Relaxed structures: PdSeO3

Biaxial strain was applied to PdSeO3 in the (001) plane. Positive strain is tensile. The atoms and the rest of the lattice relaxed, so that the only stress is the imposed one.

PdSeO3 (P21/m), relaxed in r2SCAN+rVV10 (our DFT code):
{"group": "P2_1/m", "cell": {"a": 3.87, "b": 6.384, "c": 6.113, "beta": 96.41}, "sites": [["O", "2e", 0.2927, 0.75, 0.941], ["O", "4f", 0.2966, 0.0395, 0.2901], ["Pd", "2a", 0, 0, 0], ["Se", "2e", 0.4375, 0.75, 0.6696]]}

PdSeO3 (P21/m), relaxed in rVV10 (our DFT code):
{"group": "P2_1/m", "cell": {"a": 3.972, "b": 6.6, "c": 5.891, "beta": 93.15}, "sites": [["O", "2e", 0.2883, 0.75, 0.9438], ["O", "4f", 0.2752, 0.0419, 0.3009], ["Pd", "2a", 0, 0, 0], ["Se", "2e", 0.4638, 0.75, 0.6558]]}

PdSeO3 (P21/m), relaxed in LDA (VASP):
{"group": "P2_1/m", "cell": {"a": 3.798, "b": 6.243, "c": 5.973, "beta": 97.12}, "sites": [["O", "2e", 0.2945, 0.75, 0.9401], ["O", "4f", 0.291, 0.0352, 0.2976], ["Pd", "2a", 0, 0, 0], ["Se", "2e", 0.4287, 0.75, 0.6561]]}

PdSeO3 (P21/m), -0.8% biaxial strain in the (001) plane, relaxed in r2SCAN+rVV10 (our DFT code) (doubtful: the result may have an error that comes from the set-up or the analysis):
{"group": "P2_1/m", "cell": {"a": 3.84, "b": 6.315, "c": 6.209, "beta": 97.49}, "sites": [["O", "2e", 0.2965, 0.75, 0.9395], ["O", "4f", 0.3008, 0.0372, 0.2895], ["Pd", "2a", 0, 0, 0], ["Se", "2e", 0.4297, 0.75, 0.6704]]}

PdSeO3 (P21/m), -0.8% biaxial strain in the (001) plane, relaxed in rVV10 (our DFT code) (doubtful: the result may have an error that comes from the set-up or the analysis):
{"group": "P2_1/m", "cell": {"a": 3.939, "b": 6.547, "c": 5.981, "beta": 93.98}, "sites": [["O", "2e", 0.2927, 0.75, 0.9429], ["O", "4f", 0.277, 0.0403, 0.3002], ["Pd", "2a", 0, 0, 0], ["Se", "2e", 0.458, 0.75, 0.6574]]}

PdSeO3 (P21/m), -0.8% biaxial strain in the (001) plane, relaxed in LDA (VASP) (doubtful: the result may have an error that comes from the set-up or the analysis):
{"group": "P2_1/m", "cell": {"a": 3.767, "b": 6.195, "c": 6.035, "beta": 97.69}, "sites": [["O", "2e", 0.2985, 0.75, 0.9392], ["O", "4f", 0.2919, 0.0336, 0.2977], ["Pd", "2a", 0, 0, 0], ["Se", "2e", 0.4242, 0.75, 0.6562]]}

PdSeO3 (P21/m), -1.6% biaxial strain in the (001) plane, relaxed in r2SCAN+rVV10 (our DFT code) (doubtful: the result may have an error that comes from the set-up or the analysis):
{"group": "P2_1/m", "cell": {"a": 3.811, "b": 6.264, "c": 6.281, "beta": 98.28}, "sites": [["O", "2e", 0.2997, 0.75, 0.9384], ["O", "4f", 0.3039, 0.0354, 0.2893], ["Pd", "2a", 0, 0, 0], ["Se", "2e", 0.4237, 0.75, 0.6708]]}

PdSeO3 (P21/m), -1.6% biaxial strain in the (001) plane, relaxed in rVV10 (our DFT code) (doubtful: the result may have an error that comes from the set-up or the analysis):
{"group": "P2_1/m", "cell": {"a": 3.907, "b": 6.494, "c": 6.064, "beta": 94.77}, "sites": [["O", "2e", 0.2968, 0.75, 0.942], ["O", "4f", 0.279, 0.0387, 0.2995], ["Pd", "2a", 0, 0, 0], ["Se", "2e", 0.4523, 0.75, 0.6587]]}

PdSeO3 (P21/m), -1.6% biaxial strain in the (001) plane, relaxed in LDA (VASP) (doubtful: the result may have an error that comes from the set-up or the analysis):
{"group": "P2_1/m", "cell": {"a": 3.738, "b": 6.145, "c": 6.094, "beta": 98.23}, "sites": [["O", "2e", 0.3026, 0.75, 0.9381], ["O", "4f", 0.2926, 0.032, 0.2978], ["Pd", "2a", 0, 0, 0], ["Se", "2e", 0.42, 0.75, 0.6563]]}

PdSeO3 (P21/m), -2.4% biaxial strain in the (001) plane, relaxed in r2SCAN+rVV10 (our DFT code) (doubtful: the result may have an error that comes from the set-up or the analysis):
{"group": "P2_1/m", "cell": {"a": 3.783, "b": 6.213, "c": 6.35, "beta": 99.07}, "sites": [["O", "2e", 0.3026, 0.75, 0.9372], ["O", "4f", 0.3071, 0.0336, 0.2892], ["Pd", "2a", 0, 0, 0], ["Se", "2e", 0.4174, 0.75, 0.6709]]}

PdSeO3 (P21/m), -2.4% biaxial strain in the (001) plane, relaxed in rVV10 (our DFT code) (doubtful: the result may have an error that comes from the set-up or the analysis):
{"group": "P2_1/m", "cell": {"a": 3.876, "b": 6.441, "c": 6.144, "beta": 95.52}, "sites": [["O", "2e", 0.3008, 0.75, 0.941], ["O", "4f", 0.2809, 0.0371, 0.2989], ["Pd", "2a", 0, 0, 0], ["Se", "2e", 0.4468, 0.75, 0.6596]]}

PdSeO3 (P21/m), -2.4% biaxial strain in the (001) plane, relaxed in LDA (VASP) (doubtful: the result may have an error that comes from the set-up or the analysis):
{"group": "P2_1/m", "cell": {"a": 3.709, "b": 6.095, "c": 6.152, "beta": 98.77}, "sites": [["O", "2e", 0.3065, 0.75, 0.937], ["O", "4f", 0.2934, 0.0302, 0.2978], ["Pd", "2a", 0, 0, 0], ["Se", "2e", 0.4156, 0.75, 0.6561]]}

PdSeO3 (P21/m), -2.4% biaxial strain in the (001) plane, other dimensions held, relaxed in r2SCAN+rVV10 (our DFT code):
{"group": "P2_1/m", "cell": {"a": 3.778, "b": 6.213, "c": 6.141, "beta": 96.76}, "sites": [["O", "2e", 0.3084, 0.75, 0.939], ["O", "4f", 0.2882, 0.0346, 0.2962], ["Pd", "2a", 0, 0, 0], ["Se", "2e", 0.4357, 0.75, 0.664]]}

PdSeO3 (P21/m), -2.4% biaxial strain in the (001) plane, other dimensions held, relaxed in rVV10 (our DFT code) (doubtful: it relaxed to a cell whose proportions differ from the given one's by over 8%):
{"group": "P2_1/m", "cell": {"a": 3.877, "b": 6.441, "c": 5.89, "beta": 93.08}, "sites": [["O", "2e", 0.3045, 0.75, 0.9427], ["O", "4f", 0.2629, 0.0382, 0.3082], ["Pd", "2a", 0, 0, 0], ["Se", "2e", 0.4652, 0.75, 0.6495]]}

PdSeO3 (P21/m), -2.4% biaxial strain in the (001) plane, other dimensions held, relaxed in LDA (VASP):
{"group": "P2_1/m", "cell": {"a": 3.707, "b": 6.095, "c": 5.972, "beta": 97.03}, "sites": [["O", "2e", 0.3111, 0.75, 0.9392], ["O", "4f", 0.28, 0.0315, 0.3041], ["Pd", "2a", 0, 0, 0], ["Se", "2e", 0.4273, 0.75, 0.6498]]}
